Relaxed structures: LiTaRuSn

In LiTaRuSn, every Sn atom was replaced by Si, Ge or Pb. Each began in the structure of LiTaRuSn, and the atoms and the lattice relaxed within its symmetry.

LiTaRuSn (F-43m), relaxed in PBEsol (VASP):
{"group": "F-43m", "cell": {"a": 6.261}, "sites": [["Li", "4a", 0, 0, 0], ["Ru", "4b", 0, 0, 0.5], ["Sn", "4d", 0.25, 0.25, 0.75], ["Ta", "4c", 0.25, 0.25, 0.25]]}

LiTaRuSn (F-43m), relaxed in LDA (GPAW):
{"group": "F-43m", "cell": {"a": 6.21}, "sites": [["Li", "4a", 0, 0, 0], ["Ru", "4b", 0, 0, 0.5], ["Sn", "4d", 0.25, 0.25, 0.75], ["Ta", "4c", 0.25, 0.25, 0.25]]}

LiTaRuSn (F-43m), relaxed in SCAN (VASP):
{"group": "F-43m", "cell": {"a": 6.252}, "sites": [["Li", "4a", 0, 0, 0], ["Ru", "4b", 0, 0, 0.5], ["Sn", "4d", 0.25, 0.25, 0.75], ["Ta", "4c", 0.25, 0.25, 0.25]]}

LiTaRuSn (F-43m), relaxed in rMS-RPBEl (VASP):
{"group": "F-43m", "cell": {"a": 6.292}, "sites": [["Li", "4a", 0, 0, 0], ["Ru", "4b", 0, 0, 0.5], ["Sn", "4d", 0.25, 0.25, 0.75], ["Ta", "4c", 0.25, 0.25, 0.25]]}

LiTaRuSi (F-43m), relaxed in SCAN (VASP):
{"group": "F-43m", "cell": {"a": 5.975}, "sites": [["Li", "4a", 0, 0, 0], ["Ru", "4b", 0, 0, 0.5], ["Si", "4d", 0.25, 0.25, 0.75], ["Ta", "4c", 0.25, 0.25, 0.25]]}

LiTaRuSi (F-43m), relaxed in rMS-RPBEl (VASP):
{"group": "F-43m", "cell": {"a": 6.014}, "sites": [["Li", "4a", 0, 0, 0], ["Ru", "4b", 0, 0, 0.5], ["Si", "4d", 0.25, 0.25, 0.75], ["Ta", "4c", 0.25, 0.25, 0.25]]}

LiTaRuGe (F-43m), relaxed in PBEsol (VASP):
{"group": "F-43m", "cell": {"a": 6.053}, "sites": [["Ge", "4d", 0.25, 0.25, 0.75], ["Li", "4a", 0, 0, 0], ["Ru", "4b", 0, 0, 0.5], ["Ta", "4c", 0.25, 0.25, 0.25]]}

LiTaRuGe (F-43m), relaxed in LDA (GPAW):
{"group": "F-43m", "cell": {"a": 6.006}, "sites": [["Ge", "4d", 0.25, 0.25, 0.75], ["Li", "4a", 0, 0, 0], ["Ru", "4b", 0, 0, 0.5], ["Ta", "4c", 0.25, 0.25, 0.25]]}

LiTaRuGe (F-43m), relaxed in SCAN (VASP):
{"group": "F-43m", "cell": {"a": 6.037}, "sites": [["Ge", "4d", 0.25, 0.25, 0.75], ["Li", "4a", 0, 0, 0], ["Ru", "4b", 0, 0, 0.5], ["Ta", "4c", 0.25, 0.25, 0.25]]}

LiTaRuGe (F-43m), relaxed in rMS-RPBEl (VASP):
{"group": "F-43m", "cell": {"a": 6.075}, "sites": [["Ge", "4d", 0.25, 0.25, 0.75], ["Li", "4a", 0, 0, 0], ["Ru", "4b", 0, 0, 0.5], ["Ta", "4c", 0.25, 0.25, 0.25]]}

LiTaRuPb (F-43m), relaxed in PBEsol (VASP):
{"group": "F-43m", "cell": {"a": 6.346}, "sites": [["Li", "4a", 0, 0, 0], ["Pb", "4d", 0.25, 0.25, 0.75], ["Ru", "4b", 0, 0, 0.5], ["Ta", "4c", 0.25, 0.25, 0.25]]}

LiTaRuPb (F-43m), relaxed in LDA (GPAW):
{"group": "F-43m", "cell": {"a": 6.292}, "sites": [["Li", "4a", 0, 0, 0], ["Pb", "4d", 0.25, 0.25, 0.75], ["Ru", "4b", 0, 0, 0.5], ["Ta", "4c", 0.25, 0.25, 0.25]]}

LiTaRuPb (F-43m), relaxed in SCAN (VASP):
{"group": "F-43m", "cell": {"a": 6.33}, "sites": [["Li", "4a", 0, 0, 0], ["Pb", "4d", 0.25, 0.25, 0.75], ["Ru", "4b", 0, 0, 0.5], ["Ta", "4c", 0.25, 0.25, 0.25]]}

LiTaRuPb (F-43m), relaxed in rMS-RPBEl (VASP):
{"group": "F-43m", "cell": {"a": 6.379}, "sites": [["Li", "4a", 0, 0, 0], ["Pb", "4d", 0.25, 0.25, 0.75], ["Ru", "4b", 0, 0, 0.5], ["Ta", "4c", 0.25, 0.25, 0.25]]}

LiTaRuGe (F-43m), held on the lattice of LiTaRuSn, relaxed in r2SCAN (VASP):
{"group": "F-43m", "cell": {"a": 6.297}, "sites": [["Ge", "4d", 0.25, 0.25, 0.75], ["Li", "4a", 0, 0, 0], ["Ru", "4b", 0, 0, 0.5], ["Ta", "4c", 0.25, 0.25, 0.25]]}

LiTaRuGe (F-43m), held on the lattice of LiTaRuSn, relaxed in PBEsol (VASP):
{"group": "F-43m", "cell": {"a": 6.261}, "sites": [["Ge", "4d", 0.25, 0.25, 0.75], ["Li", "4a", 0, 0, 0], ["Ru", "4b", 0, 0, 0.5], ["Ta", "4c", 0.25, 0.25, 0.25]]}

LiTaRuGe (F-43m), held on the lattice of LiTaRuSn, relaxed in LDA (GPAW):
{"group": "F-43m", "cell": {"a": 6.21}, "sites": [["Ge", "4d", 0.25, 0.25, 0.75], ["Li", "4a", 0, 0, 0], ["Ru", "4b", 0, 0, 0.5], ["Ta", "4c", 0.25, 0.25, 0.25]]}

LiTaRuGe (F-43m), held on the lattice of LiTaRuSn, relaxed in SCAN (VASP):
{"group": "F-43m", "cell": {"a": 6.252}, "sites": [["Ge", "4d", 0.25, 0.25, 0.75], ["Li", "4a", 0, 0, 0], ["Ru", "4b", 0, 0, 0.5], ["Ta", "4c", 0.25, 0.25, 0.25]]}

LiTaRuGe (F-43m), held on the lattice of LiTaRuSn, relaxed in rMS-RPBEl (VASP):
{"group": "F-43m", "cell": {"a": 6.292}, "sites": [["Ge", "4d", 0.25, 0.25, 0.75], ["Li", "4a", 0, 0, 0], ["Ru", "4b", 0, 0, 0.5], ["Ta", "4c", 0.25, 0.25, 0.25]]}
